Relaxed structures: InGaAlAs3

In InGaAlAs3, every As atom was replaced by N, P or Sb. Each began in the structure of InGaAlAs3, and the atoms and the lattice relaxed within its symmetry.

InGaAlAs3 (P3m1), relaxed in SCAN (VASP):
{"group": "P3m1", "cell": {"a": 4.11, "c": 10.07}, "sites": [["Al", "1a", 0, 0, 0.6611], ["As", "1a", 0, 0, 0.4173], ["As", "1b", "1/3", "2/3", 0.7365], ["As", "1c", "2/3", "1/3", 0.0969], ["Ga", "1c", "2/3", "1/3", 0.3397], ["In", "1b", "1/3", "2/3", 0.9985]]}

InGaAlN3 (P3m1), relaxed in SCAN (VASP):
{"group": "P3m1", "cell": {"a": 3.259, "c": 8.064}, "sites": [["Al", "1a", 0, 0, 0.6561], ["Ga", "1c", "2/3", "1/3", 0.3438], ["In", "1b", "1/3", "2/3", 0.9953], ["N", "1a", 0, 0, 0.4237], ["N", "1b", "1/3", "2/3", 0.725], ["N", "1c", "2/3", "1/3", 0.1061]]}

InGaAlP3 (P3m1), relaxed in r2SCAN (VASP):
{"group": "P3m1", "cell": {"a": 3.964, "c": 9.734}, "sites": [["Al", "1a", 0, 0, 0.6603], ["Ga", "1c", "2/3", "1/3", 0.3398], ["In", "1b", "1/3", "2/3", 0.9985], ["P", "1a", 0, 0, 0.4171], ["P", "1b", "1/3", "2/3", 0.7359], ["P", "1c", "2/3", "1/3", 0.0984]]}

InGaAlP3 (P3m1), relaxed in SCAN (VASP):
{"group": "P3m1", "cell": {"a": 3.956, "c": 9.72}, "sites": [["Al", "1a", 0, 0, 0.661], ["Ga", "1c", "2/3", "1/3", 0.3394], ["In", "1b", "1/3", "2/3", 0.9979], ["P", "1a", 0, 0, 0.4176], ["P", "1b", "1/3", "2/3", 0.7361], ["P", "1c", "2/3", "1/3", 0.098]]}

InGaAlSb3 (P3m1), relaxed in r2SCAN (VASP):
{"group": "P3m1", "cell": {"a": 4.449, "c": 10.91}, "sites": [["Al", "1a", 0, 0, 0.6618], ["Ga", "1c", "2/3", "1/3", 0.3383], ["In", "1b", "1/3", "2/3", 0.9991], ["Sb", "1a", 0, 0, 0.416], ["Sb", "1b", "1/3", "2/3", 0.7393], ["Sb", "1c", "2/3", "1/3", 0.0955]]}

InGaAlSb3 (P3m1), relaxed in SCAN (VASP):
{"group": "P3m1", "cell": {"a": 4.436, "c": 10.871}, "sites": [["Al", "1a", 0, 0, 0.6621], ["Ga", "1c", "2/3", "1/3", 0.3384], ["In", "1b", "1/3", "2/3", 0.9988], ["Sb", "1a", 0, 0, 0.4158], ["Sb", "1b", "1/3", "2/3", 0.7398], ["Sb", "1c", "2/3", "1/3", 0.095]]}

InGaAlP3 (P3m1), held on the lattice of InGaAlAs3, relaxed in r2SCAN (VASP):
{"group": "P3m1", "cell": {"a": 4.113, "c": 10.094}, "sites": [["Al", "1a", 0, 0, 0.6599], ["Ga", "1c", "2/3", "1/3", 0.3385], ["In", "1b", "1/3", "2/3", 0.0003], ["P", "1a", 0, 0, 0.4175], ["P", "1b", "1/3", "2/3", 0.7365], ["P", "1c", "2/3", "1/3", 0.0973]]}

InGaAlP3 (P3m1), held on the lattice of InGaAlAs3, relaxed in SCAN (VASP):
{"group": "P3m1", "cell": {"a": 4.11, "c": 10.07}, "sites": [["Al", "1a", 0, 0, 0.6603], ["Ga", "1c", "2/3", "1/3", 0.339], ["In", "1b", "1/3", "2/3", 0.0002], ["P", "1a", 0, 0, 0.4175], ["P", "1b", "1/3", "2/3", 0.7365], ["P", "1c", "2/3", "1/3", 0.0965]]}
